Relaxed structures: H2FeO2

Sheets with different numbers of (0001) layers were taken from layered H2FeO2, stacked as in the bulk. Each sheet stands free in vacuum, and its atoms and in-plane lattice relaxed.

H2FeO2 (P-3m1), spin-polarized, relaxed in r2SCAN+rVV10 (VASP):
{"group": "P-3m1", "cell": {"a": 3.232, "c": 4.437}, "sites": [["Fe", "1a", 0, 0, 0], ["H", "2d", "1/3", "2/3", 0.5511], ["O", "2d", "1/3", "2/3", 0.7693]]}

H2FeO2 (P-3m1), spin-polarized, relaxed in vdW-DF (SIESTA):
{"group": "P-3m1", "cell": {"a": 3.293, "c": 4.753}, "sites": [["Fe", "1a", 0, 0, 0], ["H", "2d", "1/3", "2/3", 0.5713], ["O", "2d", "1/3", "2/3", 0.7776]]}

A sheet of H2FeO2 (P-3m1), 1 layer, spin-polarized, relaxed in r2SCAN+rVV10 (VASP):
5
Lattice="3.2113 0 0 -1.6057 2.7811 0 0 0 17.1421" pbc="T T F"
H 1.606 0.927 6.579
O 1.606 0.927 7.541
Fe 0 0 8.571
O 0 1.854 9.601
H 0 1.854 10.563

A sheet of H2FeO2 (P-3m1), 1 layer, spin-polarized, relaxed in vdW-DF (SIESTA):
5
Lattice="3.2525 0 0 -1.6263 2.8168 0 0 0 17.1421" pbc="T T F"
H 1.626 0.939 6.514
O 1.626 0.939 7.493
Fe 0 0 8.571
O 0 1.878 9.649
H 0 1.878 10.628

A sheet of H2FeO2 (P-3m1), 2 layers, spin-polarized, relaxed in r2SCAN+rVV10 (VASP):
10
Lattice="3.2202 0 0 -1.6101 2.7888 0 0 0 21.7606" pbc="T T F"
H 1.61 0.93 6.654
O 1.61 0.93 7.616
Fe 0 0 8.643
O 0 1.859 9.674
H 0 1.859 10.642
H 1.61 0.93 11.119
O 1.61 0.93 12.087
Fe 0 0 13.118
O 0 1.859 14.145
H 0 1.859 15.107

A sheet of H2FeO2 (P-3m1), 2 layers, spin-polarized, relaxed in vdW-DF (SIESTA):
10
Lattice="3.2684 0 0 -1.6342 2.8305 0 0 0 21.7606" pbc="T T F"
H 1.634 0.944 6.439
O 1.634 0.944 7.418
Fe 0 0 8.486
O 0 1.887 9.556
H 0 1.887 10.537
H 1.634 0.944 11.223
O 1.634 0.944 12.204
Fe 0 0 13.275
O 0 1.887 14.343
H 0 1.887 15.322

A sheet of H2FeO2 (P-3m1), 3 layers, spin-polarized, relaxed in r2SCAN+rVV10 (VASP):
15
Lattice="3.2227 0 0 -1.6114 2.791 0 0 0 26.3792" pbc="T T F"
H 1.611 0.93 6.727
O 1.611 0.93 7.689
Fe 0 0 8.714
O 0 1.861 9.744
H 0 1.861 10.712
H 1.611 0.93 11.192
O 1.611 0.93 12.16
Fe 0 0 13.19
O 0 1.861 14.219
H 0 1.861 15.187
H 1.611 0.93 15.667
O 1.611 0.93 16.635
Fe 0 0 17.665
O 0 1.861 18.69
H 0 1.861 19.653

A sheet of H2FeO2 (P-3m1), 3 layers, spin-polarized, relaxed in vdW-DF (SIESTA):
15
Lattice="3.2855 0 0 -1.6427 2.8453 0 0 0 26.3792" pbc="T T F"
H 1.643 0.948 6.378
O 1.643 0.948 7.357
Fe 0 0 8.415
O 0 1.897 9.477
H 0 1.897 10.457
H 1.643 0.948 11.148
O 1.643 0.948 12.129
Fe 0 0 13.19
O 0 1.897 14.25
H 0 1.897 15.231
H 1.643 0.948 15.922
O 1.643 0.948 16.903
Fe 0 0 17.964
O 0 1.897 19.023
H 0 1.897 20.002
